Relaxed structures: Ag2Cu

The outermost plane of Ag on both faces of a (0001) film of Ag2Cu was replaced by Mg, Cd or Au. The film has 6 atoms in its cell. They relaxed, at the in-plane lattice that an earlier step gave it.

A (0001) film of Ag2Cu, about 13 Å thick ({111} on the underlying cubic axes), relaxed in PBEsol (VASP):
6
Lattice="2.798 0 0 -1.399 2.4232 0 0 0 23.9077" pbc="T T F"
Ag 0 1.615 6.538
Cu 0 0 8.644
Ag 1.399 0.808 10.76
Ag 0 1.615 13.148
Cu 0 0 15.264
Ag 1.399 0.808 17.369

A (0001) film of Ag2Cu, about 13 Å thick ({111} on the underlying cubic axes), with Mg for the outermost Ag, relaxed in PBEsol (VASP):
6
Lattice="2.798 0 0 -1.399 2.4232 0 0 0 23.848" pbc="T T F"
Mg 0 1.615 6.409
Cu 0 0 8.594
Ag 1.399 0.808 10.732
Ag 0 1.615 13.116
Cu 0 0 15.254
Mg 1.399 0.808 17.439

A (0001) film of Ag2Cu, about 13 Å thick ({111} on the underlying cubic axes), with Cd for the outermost Ag, relaxed in PBEsol (VASP):
6
Lattice="2.798 0 0 -1.399 2.4232 0 0 0 23.848" pbc="T T F"
Cd 0 1.615 6.328
Cu 0 0 8.62
Ag 1.399 0.808 10.734
Ag 0 1.615 13.114
Cu 0 0 15.228
Cd 1.399 0.808 17.52

A (0001) film of Ag2Cu, about 13 Å thick ({111} on the underlying cubic axes), with Au for the outermost Ag, relaxed in PBEsol (VASP):
6
Lattice="2.798 0 0 -1.399 2.4232 0 0 0 23.848" pbc="T T F"
Au 0 1.615 6.506
Cu 0 0 8.62
Ag 1.399 0.808 10.73
Ag 0 1.615 13.118
Cu 0 0 15.228
Au 1.399 0.808 17.342
